Monoclinic Si5GeC2Sn2 from first principles

This crystal was derived from Si5Ge3Sn2 (Cm; itself made from Si by substitution) by replacing 66.7% of the Ge by C in an ordered pattern.

Method
We optimised the atoms and lattice with plane-wave r2SCAN in VASP, keeping the symmetry. For comparison we relaxed it with PBEsol (VASP) and the machine-learned potential MACE-MPA-0.

Computing times, on virtual CPUs of a shared Intel Xeon server
Method | k-points | One run
r2SCAN (VASP) | 8×8×8 | 4.2 min on 8 CPUs
PBEsol (VASP) | 8×8×8 | 3.8 min on 4 CPUs
rSCAN (VASP) | 8×8×8 | 12 min on 2 CPUs
MACE-MPA-0 | n/a | under 1 s on 1 CPU
One run is the wall time to compute the 10-atom cell from scratch, at fixed geometry with those k-points, plus any analysis of its bands, orbitals and charges, which differs between methods.

The formation energy's elemental references include diamond-cubic C.

Properties
Band gap (eV): r2SCAN gives 0.45, PBEsol gives 0.15
Formation energy (eV/atom): r2SCAN gives 0.234, PBEsol gives 0.246, MACE-MPA-0 gives 0.265
Volume per atom (Å³): r2SCAN gives 18.40, PBEsol gives 18.28, MACE-MPA-0 gives 18.79
Bulk modulus (GPa): MACE-MPA-0 gives 86
Harmonic-mean hole mass (m_e): r2SCAN gives 0.20

In r2SCAN the gap is indirect; the valence edge is mainly Si p and Ge p.

Stability
At 0 K, MACE-MPA-0 finds no imaginary vibration in a supercell of 40 atoms. In r2SCAN it is unstable against its elements.

Structure
The crystal is monoclinic, Cm (No. 8), with a = 12.341 Å, b = 3.745 Å, c = 9.092 Å, β = 118.9°. Its sites are Si 2a (0.5994, 0, 0.636), 2a (0.9797, 0, 0.500), 2a (0.3858, 0, 0.836), 2a (0.7997, 0, 0.663), 2a (0.3744, 0, 0.086); C 2a (0.8145, 0, 0.464), 2a (0.2179, 0, 0.073); Ge 2a (0.9869, 0, 0.243); Sn 2a (0.2209, 0, 0.316), 2a (0.6209, 0, 0.933).